Relaxed structures: Rh2SiGe

Films of Rh2SiGe with (010) faces were cut to different thicknesses. Each has the bulk's composition, and bare surfaces. Indices refer to the conventional cell of the ordered crystal (Pmc21). The in-plane lattice was held at the bulk's, and all atoms relaxed.

Rh2SiGe (Pmc21), relaxed in PBEsol:
{"group": "Pmc2_1", "cell": {"a": 3.134, "b": 6.439, "c": 5.607}, "sites": [["Ge", "2b", 0.5, 0.308, 0.8133], ["Rh", "2a", 0, 0.4475, 0.5004], ["Rh", "2b", 0.5, 0.045, 0.4955], ["Si", "2a", 0, 0.1905, 0.1908]]}

Rh2SiGe (Pmc21), relaxed in r2SCAN:
{"group": "Pmc2_1", "cell": {"a": 3.172, "b": 6.445, "c": 5.613}, "sites": [["Ge", "2b", 0.5, 0.3095, 0.8139], ["Rh", "2a", 0, 0.4479, 0.4994], ["Rh", "2b", 0.5, 0.0436, 0.4969], ["Si", "2a", 0, 0.1895, 0.1899]]}

The (010) surface of Rh2SiGe (Pmc21), 6.4 Å film, relaxed in PBEsol:
8
Lattice="5.6065 0 0 0 3.1339 0 0 0 18.7628" pbc="T T F"
Rh 0.004 2.35 6.721
Ge 3.889 0.783 7.312
Si 1.694 2.35 8.208
Rh 0.019 0.783 9.183
Rh 2.823 0.783 9.58
Si 4.497 2.35 10.555
Ge 1.086 0.783 11.451
Rh 2.807 2.35 12.042

The (010) surface of Rh2SiGe (Pmc21), 6.4 Å film, relaxed in r2SCAN:
8
Lattice="5.6128 0 0 0 3.1716 0 0 0 18.7628" pbc="T T F"
Rh 0.01 2.379 6.715
Ge 3.921 0.793 7.296
Si 1.677 2.379 8.219
Rh 0.005 0.793 9.219
Rh 2.811 0.793 9.544
Si 4.484 2.379 10.543
Ge 1.114 0.793 11.467
Rh 2.816 2.379 12.047

The (010) surface of Rh2SiGe (Pmc21), 12.9 Å film, relaxed in PBEsol:
16
Lattice="5.6065 0 0 0 3.1339 0 0 0 25.2018" pbc="T T F"
Rh 5.596 2.35 6.714
Ge 3.859 0.783 7.288
Si 1.674 2.35 8.231
Rh 5.596 0.783 9.138
Rh 2.838 0.783 9.618
Si 4.561 2.35 10.624
Ge 1.078 0.783 11.359
Rh 2.83 2.35 12.251
Rh 0.027 2.35 12.951
Ge 3.881 0.783 13.843
Si 1.758 2.35 14.578
Rh 0.035 0.783 15.584
Rh 2.793 0.783 16.064
Si 4.478 2.35 16.971
Ge 1.056 0.783 17.914
Rh 2.792 2.35 18.488

The (010) surface of Rh2SiGe (Pmc21), 12.9 Å film, relaxed in r2SCAN:
16
Lattice="5.6128 0 0 0 3.1716 0 0 0 25.2018" pbc="T T F"
Rh 5.607 2.379 6.707
Ge 3.889 0.793 7.268
Si 1.649 2.379 8.26
Rh 5.585 0.793 9.149
Rh 2.827 0.793 9.577
Si 4.577 2.379 10.623
Ge 1.082 0.793 11.373
Rh 2.848 2.379 12.245
Rh 0.042 2.379 12.956
Ge 3.888 0.793 13.829
Si 1.771 2.379 14.578
Rh 0.02 0.793 15.624
Rh 2.779 0.793 16.053
Si 4.455 2.379 16.942
Ge 1.082 0.793 17.934
Rh 2.801 2.379 18.494

The (010) surface of Rh2SiGe (Pmc21), 19.3 Å film, relaxed in PBEsol:
24
Lattice="5.6065 0 0 0 3.1339 0 0 0 31.6407" pbc="T T F"
Rh 5.588 2.35 6.707
Ge 3.854 0.783 7.283
Si 1.656 2.35 8.236
Rh 5.584 0.783 9.135
Rh 2.829 0.783 9.609
Si 4.554 2.35 10.627
Ge 1.069 0.783 11.356
Rh 2.821 2.35 12.253
Rh 0.022 2.35 12.945
Ge 3.87 0.783 13.834
Si 1.753 2.35 14.596
Rh 0.039 0.783 15.536
Rh 2.842 0.783 16.105
Si 4.557 2.35 17.045
Ge 1.067 0.783 17.806
Rh 2.825 2.35 18.696
Rh 0.018 2.35 19.388
Ge 3.873 0.783 20.284
Si 1.751 2.35 21.014
Rh 0.026 0.783 22.032
Rh 2.781 0.783 22.505
Si 4.459 2.35 23.405
Ge 1.051 0.783 24.357
Rh 2.784 2.35 24.934

The (010) surface of Rh2SiGe (Pmc21), 19.3 Å film, relaxed in r2SCAN:
24
Lattice="5.6128 0 0 0 3.1716 0 0 0 31.6407" pbc="T T F"
Rh 5.598 2.379 6.697
Ge 3.883 0.793 7.257
Si 1.626 2.379 8.266
Rh 5.57 0.793 9.142
Rh 2.816 0.793 9.563
Si 4.572 2.379 10.628
Ge 1.074 0.793 11.367
Rh 2.837 2.379 12.244
Rh 0.035 2.379 12.942
Ge 3.873 0.793 13.822
Si 1.763 2.379 14.604
Rh 0.03 0.793 15.546
Rh 2.837 0.793 16.095
Si 4.569 2.379 17.037
Ge 1.066 0.793 17.819
Rh 2.841 2.379 18.699
Rh 0.031 2.379 19.397
Ge 3.88 0.793 20.274
Si 1.765 2.379 21.013
Rh 0.01 0.793 22.078
Rh 2.764 0.793 22.499
Si 4.432 2.379 23.375
Ge 1.077 0.793 24.384
Rh 2.792 2.379 24.944
